Hexagonal LiBeP from first principles

LiBeP was derived from NaBeP (P-6m2) by replacing Na by Li.

How was it computed?
Structure relaxed by r2SCAN in the program VASP. Also run on that structure: RPA@r2SCAN (VASP). Relaxed separately: PBEsol (Quantum ESPRESSO).

Computing times, on virtual CPUs of a shared Intel Xeon server
Method | k-points | One run
r2SCAN (VASP) | 11×11×8 | not given
PBEsol (Quantum ESPRESSO) | 11×11×8 | 36 s on 1 CPU
MS2 (GPAW) | 11×11×8 | not given
HLE17 (VASP) | 11×11×8 | not given
HSE06 (VASP) | 10×10×8 | not given
RPA@r2SCAN (VASP) | n/a | not given
One run is the wall time to compute the 3-atom cell from scratch, at fixed geometry with those k-points, plus any analysis of its bands, orbitals and charges, which differs between methods. HSE06 (VASP) takes its exact exchange from every second k-point along each axis. The RPA's time for a cell covers about twenty starts of its program, on the primitive cell and several k-meshes, which count as one run.

The formation energy's elemental references include orthorhombic P. The RPA's numerical error is about 5 meV per atom in a crystal with a clear gap and 15 in one without, or at times three times that, so it doesn't resolve smaller differences. The density of states is a broadened average over interpolated bands, and can be 20% or more from the value at the Fermi level itself.

Where are the atoms?
The crystal is hexagonal (P-6m2). Its primitive cell in POSCAR format:
LiBeP
1.0
3.5953 0 0
-1.7977 3.1136 0
0 0 3.9696
Be Li P
1 1 1
Direct
0.3333 0.6667 0.5
0 0 0
0.6667 0.3333 0.5

What is known of its stability?
At 0 K, PBEsol finds no imaginary vibration at the zone centre.

What does the calculation predict?
Formation energy (eV/atom): r2SCAN gives −0.587, PBEsol gives −0.482, RPA@r2SCAN gives −0.594
Volume per atom (Å³): r2SCAN gives 14.81, PBEsol gives 14.39
Bulk modulus (GPa): PBEsol gives 55
Density of states at E_F (states/eV per atom): r2SCAN gives 0.05, PBEsol gives 0.13
Shear modulus (GPa): PBEsol gives 27
Highest phonon at Γ (cm⁻¹): PBEsol gives 705

It has no band gap in r2SCAN, and the states at the Fermi level are mainly P p and Be p.

What has been measured?
A sample of this composition has been made, with a cell that fits P4/nmm (quoted by Isikaku-Ironkwe, 2012).